Ba4CaZn (P4/mmm)

The starting structure is a calculated one from the Alexandria database (agm005934723).

Structure relaxed by r2SCAN in the program VASP. Also run on that structure: the hybrid HSE06 (VASP). Relaxed separately: PBEsol (VASP) and the machine-learned potential PET-OMat-S.

Computing times, on virtual CPUs of a shared Intel Xeon server
Method | k-points | One run
r2SCAN (VASP) | 9×9×3 | not given
r2SCAN (GPAW) | 9×9×3 | 3.5 min on 8 CPUs
PBEsol (VASP) | 9×9×3 | not given
r2SCAN+rVV10 (VASP) | 9×9×3 | not given
HSE06 (VASP) | 8×8×4 | not given
PET-OMat-S | n/a | under 1 s on 1 CPU
One run is the wall time to compute the 6-atom cell from scratch, at fixed geometry with those k-points, plus any analysis of its bands, orbitals and charges, which differs between methods. HSE06 (VASP) takes its exact exchange from every second k-point along each axis.

HSE06 tends to make a metal's bands too wide and its moments too large, so a GGA is often nearer to measurement. The density of states is a broadened average over interpolated bands, and can be 20% or more from the value at the Fermi level itself.

Tetragonal, P4/mmm (No. 123), with a = 4.195 Å, c = 17.334 Å
Ca 1a (0, 0, 0)
Zn 1d (1/2, 1/2, 1/2)
Ba 2g (0, 0, 0.3909), 2h (1/2, 1/2, 0.1792)

Property | Method and value
Formation energy (eV/atom) | r2SCAN gives −0.042, PBEsol gives −0.033, PET-OMat-S gives −0.047
Volume per atom (Å³) | r2SCAN gives 50.85, PBEsol gives 46.13, PET-OMat-S gives 50.33
Bulk modulus (GPa) | PET-OMat-S gives 11
Density of states at E_F (states/eV per atom) | r2SCAN gives 1.41, HSE06 gives 1.08, PBEsol gives 1.50
Highest phonon at Γ (cm⁻¹) | PET-OMat-S gives 111

It has no band gap in r2SCAN. It has none in HSE06 either. Local-orbital AM05 in the program SIESTA disagrees on the volume per atom, giving 42.28 Å³.

At 0 K, local-orbital AM05 in the program SIESTA finds almost no stiffness against one strain.